Crystal record: Ga4In2N2Sb3As (P1)

Ga4In2N2Sb3As was built from Ga2AlPSb2 (Imm2; itself made from GaSb by substitution) by replacing P by N, then replacing Al by In, then replacing 25% of the Sb by As in an ordered pattern.

The DFT code relaxed the cell in r2SCAN, with the DFT code's soft PAW datasets, plane waves to 500 eV, Gaussian smearing of 0.1 eV. A copy was also relaxed with the hybrid HSE06 and PBEsol.

Computing times, on virtual CPUs of a shared AMD EPYC server
Method | k-points | One run
r2SCAN | 6×6×5 | 5.3 min on 2 CPUs
PBEsol | 6×6×5 | 3.4 min on 1 CPU
HSE06 | 6×6×5 | 2.8 min on 8 CPUs
One run is the wall time to compute the 12-atom cell from scratch, at fixed geometry with those k-points, plus any analysis of its bands, orbitals and charges, which differs between methods.

HSE06 tends to make a metal's bands too wide and its moments too large, so a GGA is often nearer to measurement. The density of states is a broadened average over interpolated bands, and can be 20% or more from the value at the Fermi level itself.

The crystal is triclinic (P1). Its primitive cell in extended XYZ format, in Å:
12
Lattice="2.0207 5.9707 2.8291 -2.0189 5.9535 -2.7942 -4.0379 0.0159 5.6221" pbc="T T T"
In -2.025 5.991 8.011
In -2.01 6.055 2.432
N 0.01 6.017 1.292
N -4.048 5.939 1.292
Ga -2.092 1.582 2.968
Ga 0.08 7.599 0.174
Ga -0.005 4.395 0.24
Ga -2.016 10.218 3.143
As -2.014 7.977 4.319
Sb 0 2.047 1.463
Sb -2.019 3.926 4.291
Sb -0.001 9.887 1.508

Property | r2SCAN | HSE06 | PBEsol
Formation energy (eV/atom) | −0.160 | −0.112 | −0.068
Volume per atom (Å³) | 22.56 | 22.51 | 22.32
Bulk modulus (GPa) | n/a | n/a | 71
Density of states within 0.4 eV of E_F (states/eV per atom) | 0.05 | 0.03 | 0.08
Shear modulus (GPa) | n/a | n/a | 35

It has no band gap in r2SCAN. It has none in HSE06 either.

At 0 K, r2SCAN finds no imaginary vibration at the zone centre. Its r2SCAN energy of mixing from Ga2InNSb2 and Ga2InNAs2 in the Imm2 structure is +14 meV/atom.